Relaxed structures: Pt2Si

In Pt2Si, one Si atom in 8 was replaced by Ge, As or Bi. All runs used one cell of 24 atoms, in which the atoms and the lattice relaxed.

Bi substituting for Si in Pt2Si (I4/mmm), 1 in 8, relaxed in PBEsol (VASP):
{"group": "I4/mmm", "cell": {"a": 7.877, "c": 12.405}, "sites": [["Bi", "2a", 0, 0, 0], ["Pt", "16n", 0, 0.2481, 0.3794], ["Pt", "16n", 0, 0.2624, 0.1407], ["Si", "2b", 0, 0, 0.5], ["Si", "4c", 0, 0.5, 0], ["Si", "8f", 0.25, 0.25, 0.25]]}
